Relaxed structures: MgMo2Rh3

In MgMo2Rh3, a fraction x of the Rh atoms was replaced by Ni. Every composition used one cell of 12 atoms with 6 of these sites, and the atoms and the lattice relaxed.

MgMo2Rh3 (P4/mmm), relaxed in PBEsol (VASP):
{"group": "P4/mmm", "cell": {"a": 2.781, "c": 11.195}, "sites": [["Mg", "1a", 0, 0, 0], ["Mo", "2g", 0, 0, 0.3295], ["Rh", "1d", 0.5, 0.5, 0.5], ["Rh", "2h", 0.5, 0.5, 0.1703]]}

Mg2Mo4NiRh5 (I4/mmm), relaxed in PBEsol (VASP):
{"group": "I4/mmm", "cell": {"a": 3.91, "c": 22.32}, "sites": [["Mg", "4d", 0, 0.5, 0.25], ["Mo", "8g", 0, 0.5, 0.0838], ["Ni", "2b", 0, 0, 0.5], ["Rh", "2a", 0, 0, 0], ["Rh", "4e", 0, 0, 0.1639], ["Rh", "4e", 0, 0, 0.3364]]}

MgMo2Ni2Rh (I4mm), relaxed in PBEsol (VASP):
{"group": "I4mm", "cell": {"a": 3.812, "c": 22.251}, "sites": [["Mg", "4b", 0, 0.5, 0.4982], ["Mo", "4b", 0, 0.5, 0.1652], ["Mo", "4b", 0, 0.5, 0.337], ["Ni", "2a", 0, 0, 0.0862], ["Ni", "2a", 0, 0, 0.4148], ["Ni", "2a", 0, 0, 0.7504], ["Ni", "2a", 0, 0, 0.9138], ["Rh", "2a", 0, 0, 0.2509], ["Rh", "2a", 0, 0, 0.5832]]}

Mg2Mo4Ni5Rh (I4/mmm), relaxed in PBEsol (VASP) (doubtful: two programs disagree under PBEsol):
{"group": "I4/mmm", "cell": {"a": 3.781, "c": 22.207}, "sites": [["Mg", "4d", 0, 0.5, 0.25], ["Mo", "8g", 0, 0.5, 0.0866], ["Ni", "2b", 0, 0, 0.5], ["Ni", "4e", 0, 0, 0.165], ["Ni", "4e", 0, 0, 0.3347], ["Rh", "2a", 0, 0, 0]]}

MgMo2Ni3 (P4/mmm), relaxed in r2SCAN (VASP):
{"group": "P4/mmm", "cell": {"a": 2.674, "c": 10.974}, "sites": [["Mg", "1a", 0, 0, 0], ["Mo", "2g", 0, 0, 0.3313], ["Ni", "1d", 0.5, 0.5, 0.5], ["Ni", "2h", 0.5, 0.5, 0.1697]]}

MgMo2Ni3 (P4/mmm), relaxed in PBEsol (VASP):
{"group": "P4/mmm", "cell": {"a": 2.661, "c": 10.963}, "sites": [["Mg", "1a", 0, 0, 0], ["Mo", "2g", 0, 0, 0.3322], ["Ni", "1d", 0.5, 0.5, 0.5], ["Ni", "2h", 0.5, 0.5, 0.1716]]}
